Relaxed structures: Sm2CrMoO8

A uniaxial stress strained Sm2CrMoO8 along [001]. Positive strain is tensile. The atoms and the rest of the lattice relaxed, so that the only stress is the imposed one.

Sm2CrMoO8 (I-4m2), +1.5% uniaxial strain along [001], spin-polarized, relaxed in PBEsol:
{"group": "I-4m2", "cell": {"a": 7.341, "c": 6.569}, "sites": [["Cr", "2d", 0, 0.5, 0.75], ["Mo", "2b", 0, 0, 0.5], ["O", "8i", 0, 0.1861, 0.3284], ["O", "8i", 0, 0.3195, 0.9116], ["Sm", "2a", 0, 0, 0], ["Sm", "2c", 0, 0.5, 0.25]]}

Sm2CrMoO8 (I-4m2), +3% uniaxial strain along [001], spin-polarized, relaxed in PBEsol:
{"group": "I-4m2", "cell": {"a": 7.311, "c": 6.666}, "sites": [["Cr", "2d", 0, 0.5, 0.75], ["Mo", "2b", 0, 0, 0.5], ["O", "8i", 0, 0.1863, 0.3299], ["O", "8i", 0, 0.3191, 0.91], ["Sm", "2a", 0, 0, 0], ["Sm", "2c", 0, 0.5, 0.25]]}

Sm2CrMoO8 (I-4m2), +4.5% uniaxial strain along [001], other dimensions held, spin-polarized, relaxed in PBEsol:
{"group": "I-4m2", "cell": {"a": 7.372, "c": 6.764}, "sites": [["Cr", "2d", 0, 0.5, 0.75], ["Mo", "2b", 0, 0, 0.5], ["O", "8i", 0, 0.1854, 0.3324], ["O", "8i", 0, 0.3202, 0.9077], ["Sm", "2a", 0, 0, 0], ["Sm", "2c", 0, 0.5, 0.25]]}
